Relaxed structures: WMo3Se8

One point defect at a time was put into WMo3Se8: Se vacancy (site 1 of 4); Mo-on-Se antisite (site 1 of 4). The perfect cell has 36 atoms. Its lattice was held, and the atoms relaxed.

WMo3Se8 (P-6m2), relaxed in rev-vdW-DF2 (VASP):
{"group": "P-6m2", "cell": {"a": 3.303, "c": 26.081}, "sites": [["Mo", "1f", "2/3", "1/3", 0.5], ["Mo", "2h", "1/3", "2/3", 0.2503], ["Se", "2h", "1/3", "2/3", 0.0647], ["Se", "2h", "1/3", "2/3", 0.4357], ["Se", "2i", "2/3", "1/3", 0.186], ["Se", "2i", "2/3", "1/3", 0.3146], ["W", "1e", "2/3", "1/3", 0]]}

A neutral Se vacancy (site 1 of 4) in WMo3Se8 (P-6m2), 36-atom cell, relaxed in rev-vdW-DF2 (VASP):
{"group": "P31m", "cell": {"a": 5.72, "c": 26.081}, "sites": [["Mo", "1a", 0, 0, 0.2498], ["Mo", "1a", 0, 0, 0.7496], ["Mo", "2b", "1/3", "2/3", 0.2496], ["Mo", "2b", "1/3", "2/3", 0.7496], ["Mo", "3c", 0, 0.6667, 0.4996], ["Se", "1a", 0, 0, 0.4353], ["Se", "1a", 0, 0, 0.5639], ["Se", "1a", 0, 0, 0.9343], ["Se", "2b", "1/3", "2/3", 0.0651], ["Se", "2b", "1/3", "2/3", 0.4353], ["Se", "2b", "1/3", "2/3", 0.5639], ["Se", "2b", "1/3", "2/3", 0.9379], ["Se", "3c", 0, 0.6664, 0.314], ["Se", "3c", 0, 0.6665, 0.8139], ["Se", "3c", 0, 0.6667, 0.6853], ["Se", "3c", 0, 0.6673, 0.1854], ["W", "3c", 0, 0.6823, 0.0011]]}

A neutral Mo-on-Se antisite (site 1 of 4) in WMo3Se8 (P-6m2), 36-atom cell, spin-polarized, relaxed in rev-vdW-DF2 (VASP):
{"group": "P31m", "cell": {"a": 5.72, "c": 26.081}, "sites": [["Mo", "1a", 0, 0, 0.0765], ["Mo", "1a", 0, 0, 0.247], ["Mo", "1a", 0, 0, 0.751], ["Mo", "2b", "1/3", "2/3", 0.2459], ["Mo", "2b", "1/3", "2/3", 0.7509], ["Mo", "3c", 0, 0.6668, 0.4985], ["Se", "1a", 0, 0, 0.4342], ["Se", "1a", 0, 0, 0.5629], ["Se", "1a", 0, 0, 0.9356], ["Se", "2b", "1/3", "2/3", 0.068], ["Se", "2b", "1/3", "2/3", 0.4342], ["Se", "2b", "1/3", "2/3", 0.5629], ["Se", "2b", "1/3", "2/3", 0.9401], ["Se", "3c", 0, 0.6652, 0.3107], ["Se", "3c", 0, 0.6663, 0.8153], ["Se", "3c", 0, 0.6668, 0.6865], ["Se", "3c", 0, 0.6707, 0.1816], ["W", "3c", 0, 0.6857, 0.0037]]}
